Computed properties of Sn2Ge2Te3S3 (P21)

This crystal was modelled from SnGeS3 (P21/c) by replacing 50% of the S by Te in an ordered pattern.

rVV10: plane-wave DFT (our DFT code), gave the structure
PBE0: hybrid DFT (VASP), at the rVV10 geometry
GLLB-SC: DFT with a model potential (GPAW), at the rVV10 geometry

Computing times, on virtual CPUs of a shared Intel Xeon (Granite Rapids) server
Method | k-points | One run
rVV10 (our DFT code) | 3×2×3 | 3.3 min on 2 CPUs
GLLB-SC (GPAW) | 3×2×3 | not given
PBE0 (VASP) | 2×1×2 | not given
One run is the wall time to compute the 20-atom cell from scratch, at fixed geometry with those k-points, plus any analysis of its bands, orbitals and charges, which differs between methods.

Spin-orbit coupling is left out of the properties listed below, though the crystal holds Te. The formation energy's elemental references include the S8 molecule. The geometry comes from the rVV10 functional, which tends to make lattice constants too large, by up to about 3%.

data_Sn2Ge2Te3S3
_symmetry_space_group_name_H-M 'P21'
_symmetry_Int_Tables_number 4
_cell_length_a 7.599
_cell_length_b 10.88
_cell_length_c 7.602
_cell_angle_alpha 90
_cell_angle_beta 105.77
_cell_angle_gamma 90
loop_
_atom_site_label
_atom_site_fract_x
_atom_site_fract_y
_atom_site_fract_z
S1 0.7093 0.2012 0.0416
S2 0.0818 0.2953 0.489
Te1 0.5979 0.1743 0.5251
S3 0.1353 0.0115 0.2309
Te2 0.3331 0.0206 0.7762
Te3 0.1953 0.3221 0.0021
Ge1 0.2489 0.2042 0.3121
Ge2 0.7777 0.2956 0.3181
Sn1 0.4563 0.8983 0.1545
Sn2 0.0311 0.5769 0.1172

Property | Method and value
Band gap (eV) | rVV10 gives 0.31, PBE0 gives 1.52, GLLB-SC gives 0.63
Formation energy (eV/atom) | rVV10 gives −0.287
Volume per atom (Å³) | rVV10 gives 30.24
Harmonic-mean electron mass (m_e) | rVV10 gives 0.429, GLLB-SC gives 0.453

In rVV10 the gap is indirect; the conduction edge is mainly Te p, Ge s and S p.

Its rVV10 energy of mixing from SnGeS3 and SnGeTe3 in the P21/c structure is +23 meV/atom.